Crystal record: NaLiCr2O4 (P2)

The starting structure is that of Li4Cr3CoO8 (P2/m), with the Li on one of its sites replaced by Na, and Co replaced by Cr.

VASP relaxed the atoms and the lattice in PBE+U, with PBE PAW potentials (Li_sv, O, Na_pv, Cr_pv), a 520 eV cutoff, Gaussian smearing of 0.05 eV, U = 3.7 eV on Cr d and 5×4×5 k-points along the computed cell's own vectors. r2SCAN was run once at that geometry, with no U, from the same starting spins. Its potential for Cr has the 3p shell in the core. The spins are collinear and spin–orbit coupling is left out, so no moment has an orbital part. An atom's moment is the part within a sphere round it, so the atoms' moments needn't add up to the cell's. In a test, such moments on V to Ni lay typically 0.2 to 0.4 μB from measured ordered moments. In a test, a search of spin orders like the one below ended with antiparallel spins for three in four known antiferromagnets, and with parallel ones for seven in eight ferromagnets.

Computing times, on virtual CPUs of a shared server
Method | k-points | Work | Runs | Total CPU time
PBE+U (VASP) | 5×4×5 | 1 cell of 16 atoms, relaxed | 7 | 69 min
r2SCAN (VASP) | 5×4×5 | 1 cell of 16 atoms, fixed geometry | 1 | 16 min
A total includes any relaxation, mostly from another method's geometry, and further runs for band edges, spin states, other properties or references, whose cells and meshes can differ.

The PBE+U formation energy is against the pure elements, each relaxed by the same method but with no U on Cr. It includes the fitted corrections of Wang et al. (2021) that the Materials Project uses: −0.687 eV for each O and −1.999 eV for each Cr. In a test on known compounds, such values lay typically 0.05 eV per atom from measured enthalpies, and over 0.18 in one case of ten. It doesn't show whether the crystal is stable against other compounds.

Net spin moment of the 16-atom cell: PBE+U gives 0.00 μB, r2SCAN gives 0.00 μB
Formation energy: PBE+U gives −2.312 eV/atom
Volume: PBE+U gives 10.05 Å³ per atom

In PBE+U the state given has antiparallel spins that cancel, and a gap at the computed k-points. Its spins started with sizes of 4 μB on Cr. The crystal was first relaxed from a start with parallel spins, and two other patterns of signs were then tried at that geometry. The lower lay 10 meV per atom of Cr below the first state, so it was relaxed in its turn and is the one given. The first had parallel spins, with a net moment of 12.00 μB for this cell. An order that wasn't tried may lie lower. The relaxation kept the symmetry of the atoms and their starting spins. Any distortions of under 0.02 Å were then averaged out. The crystal started in the space group P2/m and ended in P2. That change may belong to this one state at 0 K, and need not be seen in a sample.

The crystal is monoclinic (P2). Its 16-atom cell in fractional coordinates:
a, b, c = 5.207, 5.983, 5.447 Å; α, β, γ = 90°, 108.68°, 90°
Li 0.5 0.9923 0
Li 0.5 0.4923 0
O 0.7572 0.2535 0.2868
O 0.7572 0.7535 0.2868
O 0.7333 0.9993 0.7074
O 0.2667 0.9993 0.2926
O 0.7333 0.4993 0.7074
O 0.2428 0.2535 0.7132
O 0.2667 0.4993 0.2926
O 0.2428 0.7535 0.7132
Na 0 0.2495 0
Na 0 0.7495 0
Cr 0 0.5035 0.5
Cr 0.5 0.2492 0.5
Cr 0.5 0.7492 0.5
Cr 0 0.0035 0.5

Spin moments in μB, in the same order of atoms:
PBE+U: 0.00 0.00 −0.01 0.01 0.01 0.01 −0.01 −0.01 −0.01 0.01 0.00 0.00 2.93 2.92 −2.92 −2.93
r2SCAN: 0.00 0.00 0.00 0.00 0.00 0.00 0.00 0.00 0.00 0.00 0.00 0.00 2.86 2.84 −2.84 −2.86